Relaxed structures: SnGe2SiO8

The amount of Ga in SnGe2SiO8 was varied, by putting it in place of one Ge atom (site 2 of 2) in cells of 48 and 24 atoms. In each cell the atoms and the lattice relaxed.

Ga substituting for Ge (site 2 of 2) in SnGe2SiO8 (Cmm2), 12.5% Ga, relaxed in PBEsol:
{"group": "Fmm2", "cell": {"a": 12.523, "b": 12.702, "c": 11.734}, "sites": [["Ga", "4a", 0, 0, 0.8769], ["Ge", "4a", 0, 0, 0.3779], ["Ge", "8b", 0.25, 0.25, 0.3783], ["Ge", "8c", 0, 0.2474, 0.003], ["Ge", "8d", 0.25, 0, 0.0015], ["O", "8c", 0, 0.0895, 0.2443], ["O", "8c", 0, 0.0901, 0.737], ["O", "8c", 0, 0.0956, 0.5051], ["O", "8c", 0, 0.0968, 0.0117], ["O", "8d", 0.1455, 0, 0.1176], ["O", "8d", 0.1458, 0, 0.6157], ["O", "8d", 0.1487, 0, 0.3828], ["O", "8d", 0.1531, 0, 0.8844], ["O", "16e", 0.0999, 0.2486, 0.8834], ["O", "16e", 0.106, 0.2499, 0.6173], ["O", "16e", 0.2494, 0.1552, 0.5062], ["O", "16e", 0.2495, 0.161, 0.2438], ["Si", "4a", 0, 0, 0.1218], ["Si", "4a", 0, 0, 0.6212], ["Si", "8b", 0.25, 0.25, 0.1219], ["Sn", "8c", 0, 0.2488, 0.7478], ["Sn", "8d", 0.2493, 0, 0.7485]]}

Ga substituting for Ge (site 2 of 2) in SnGe2SiO8 (Cmm2), 25% Ga, relaxed in PBEsol:
24
Lattice="0 -6.2793 0 -6.3484 0 0 3.1742 -3.1396 -5.8843" pbc="T T T"
O 0 -8.17 -4.513
O -3.174 -7.519 -4.521
O -3.174 -5.039 -4.521
O 0 -4.388 -4.513
Ge 0 -6.279 -4.448
Ga -3.174 -3.14 -4.436
Sn -3.174 -6.279 -2.938
O -1.127 -6.279 -2.876
O 1.127 -6.279 -2.876
Sn 0 -3.14 -2.91
O -4.325 -3.14 -2.787
O -2.023 -3.14 -2.787
Si 0 -6.279 -1.432
O -3.174 -4.957 -1.384
O 0 -4.462 -1.363
Si -3.174 -3.14 -1.439
O 0 -1.817 -1.363
O -3.174 -1.322 -1.384
O -5.11 -6.279 -0.147
O -1.238 -6.279 -0.147
O -4.374 -3.14 -0.064
O -1.975 -3.14 -0.064
Ge -3.174 -6.279 -0.042
Ge 0 -3.14 -0.003
